Relaxed structures: InGa2P3

In InGa2P3, a fraction x of the Ga atoms was replaced by Al. Every composition used one cell of 12 atoms with 4 of these sites, and the atoms and the lattice relaxed.

InGa2P3 (C2/m), relaxed in r2SCAN (VASP):
{"group": "C2/m", "cell": {"a": 13.311, "b": 3.93, "c": 11.255, "beta": 115.99}, "sites": [["Ga", "4i", 0.0677, 0, 0.8513], ["Ga", "4i", 0.0827, 0.5, 0.4748], ["In", "4i", 0.2465, 0, 0.8109], ["P", "4i", 0.07, 0.5, 0.9735], ["P", "4i", 0.0915, 0, 0.3562], ["P", "4i", 0.2453, 0, 0.3285]]}

InGa2P3 (C2/m), relaxed in PBEsol (VASP):
{"group": "C2/m", "cell": {"a": 13.273, "b": 3.915, "c": 11.214, "beta": 116.01}, "sites": [["Ga", "4i", 0.0677, 0, 0.8511], ["Ga", "4i", 0.0825, 0.5, 0.475], ["In", "4i", 0.2466, 0, 0.8112], ["P", "4i", 0.0704, 0.5, 0.9735], ["P", "4i", 0.0913, 0, 0.3566], ["P", "4i", 0.2456, 0, 0.3282]]}

In2AlGa3P6 (Cm), relaxed in r2SCAN (VASP):
{"group": "Cm", "cell": {"a": 13.369, "b": 3.933, "c": 11.271, "beta": 116.11}, "sites": [["Al", "2a", 0.0862, 0.5, 0.4745], ["Ga", "2a", 0.0667, 0, 0.8512], ["Ga", "2a", 0.4181, 0, 0.5256], ["Ga", "2a", 0.4309, 0.5, 0.1477], ["In", "2a", 0.2455, 0, 0.8116], ["In", "2a", 0.2531, 0.5, 0.1892], ["P", "2a", 0.0694, 0.5, 0.9737], ["P", "2a", 0.0914, 0, 0.3548], ["P", "2a", 0.2458, 0, 0.3288], ["P", "2a", 0.2553, 0.5, 0.6728], ["P", "2a", 0.4079, 0.5, 0.644], ["P", "2a", 0.4296, 0, 0.0261]]}

In2AlGa3P6 (Cm), relaxed in PBEsol (VASP):
{"group": "Cm", "cell": {"a": 13.335, "b": 3.919, "c": 11.233, "beta": 116.16}, "sites": [["Al", "2a", 0.0853, 0.5, 0.4744], ["Ga", "2a", 0.0669, 0, 0.8514], ["Ga", "2a", 0.4179, 0, 0.5259], ["Ga", "2a", 0.431, 0.5, 0.1475], ["In", "2a", 0.2453, 0, 0.8117], ["In", "2a", 0.2535, 0.5, 0.1892], ["P", "2a", 0.0701, 0.5, 0.9739], ["P", "2a", 0.0913, 0, 0.3545], ["P", "2a", 0.2464, 0, 0.3286], ["P", "2a", 0.255, 0.5, 0.6733], ["P", "2a", 0.4081, 0.5, 0.644], ["P", "2a", 0.4291, 0, 0.0258]]}

InAlGaP3 (Cm), relaxed in r2SCAN (VASP):
{"group": "Cm", "cell": {"a": 13.417, "b": 3.937, "c": 11.29, "beta": 116.26}, "sites": [["Al", "2a", 0.4127, 0, 0.5251], ["Al", "2a", 0.4361, 0.5, 0.148], ["Ga", "2a", 0.0688, 0, 0.852], ["Ga", "2a", 0.0813, 0.5, 0.4757], ["In", "2a", 0.2459, 0, 0.8101], ["In", "2a", 0.2554, 0.5, 0.189], ["P", "2a", 0.0708, 0.5, 0.9737], ["P", "2a", 0.0924, 0, 0.3574], ["P", "2a", 0.2436, 0, 0.327], ["P", "2a", 0.2543, 0.5, 0.6716], ["P", "2a", 0.408, 0.5, 0.645], ["P", "2a", 0.4307, 0, 0.0253]]}

InAlGaP3 (Cm), relaxed in PBEsol (VASP):
{"group": "Cm", "cell": {"a": 13.386, "b": 3.924, "c": 11.253, "beta": 116.31}, "sites": [["Al", "2a", 0.0644, 0, 0.852], ["Al", "2a", 0.0863, 0.5, 0.4748], ["Ga", "2a", 0.4183, 0, 0.5245], ["Ga", "2a", 0.4312, 0.5, 0.1479], ["In", "2a", 0.2449, 0, 0.8111], ["In", "2a", 0.2545, 0.5, 0.1899], ["P", "2a", 0.0699, 0.5, 0.9754], ["P", "2a", 0.0918, 0, 0.3547], ["P", "2a", 0.2462, 0, 0.3281], ["P", "2a", 0.2561, 0.5, 0.6734], ["P", "2a", 0.4075, 0.5, 0.642], ["P", "2a", 0.4287, 0, 0.0262]]}

In2Al3GaP6 (Cm), relaxed in r2SCAN (VASP):
{"group": "Cm", "cell": {"a": 13.46, "b": 3.939, "c": 11.308, "beta": 116.41}, "sites": [["Al", "2a", 0.0657, 0, 0.8528], ["Al", "2a", 0.4135, 0, 0.5242], ["Al", "2a", 0.4364, 0.5, 0.1482], ["Ga", "2a", 0.0824, 0.5, 0.4759], ["In", "2a", 0.2448, 0, 0.8095], ["In", "2a", 0.2565, 0.5, 0.1898], ["P", "2a", 0.0707, 0.5, 0.9748], ["P", "2a", 0.093, 0, 0.3574], ["P", "2a", 0.2438, 0, 0.3268], ["P", "2a", 0.2552, 0.5, 0.6718], ["P", "2a", 0.4078, 0.5, 0.6437], ["P", "2a", 0.4303, 0, 0.0254]]}

In2Al3GaP6 (Cm), relaxed in PBEsol (VASP):
{"group": "Cm", "cell": {"a": 13.435, "b": 3.929, "c": 11.273, "beta": 116.46}, "sites": [["Al", "2a", 0.0644, 0, 0.8518], ["Al", "2a", 0.0856, 0.5, 0.4758], ["Al", "2a", 0.4338, 0.5, 0.1472], ["Ga", "2a", 0.4173, 0, 0.5243], ["In", "2a", 0.2439, 0, 0.8101], ["In", "2a", 0.2551, 0.5, 0.1907], ["P", "2a", 0.0705, 0.5, 0.9753], ["P", "2a", 0.0923, 0, 0.3565], ["P", "2a", 0.2453, 0, 0.3281], ["P", "2a", 0.256, 0.5, 0.6736], ["P", "2a", 0.407, 0.5, 0.6421], ["P", "2a", 0.4287, 0, 0.0245]]}

InAl2P3 (C2/m), relaxed in r2SCAN (VASP):
{"group": "C2/m", "cell": {"a": 13.532, "b": 3.942, "c": 11.329, "beta": 116.58}, "sites": [["Al", "4i", 0.0647, 0, 0.8529], ["Al", "4i", 0.0866, 0.5, 0.4751], ["In", "4i", 0.2436, 0, 0.8104], ["P", "4i", 0.0701, 0.5, 0.9751], ["P", "4i", 0.0932, 0, 0.3557], ["P", "4i", 0.2443, 0, 0.3266]]}

InAl2P3 (C2/m), relaxed in PBEsol (VASP):
{"group": "C2/m", "cell": {"a": 13.513, "b": 3.932, "c": 11.294, "beta": 116.63}, "sites": [["Al", "4i", 0.0654, 0, 0.8529], ["Al", "4i", 0.0862, 0.5, 0.4749], ["In", "4i", 0.2438, 0, 0.8103], ["P", "4i", 0.0708, 0.5, 0.9758], ["P", "4i", 0.0933, 0, 0.3557], ["P", "4i", 0.2446, 0, 0.3261]]}
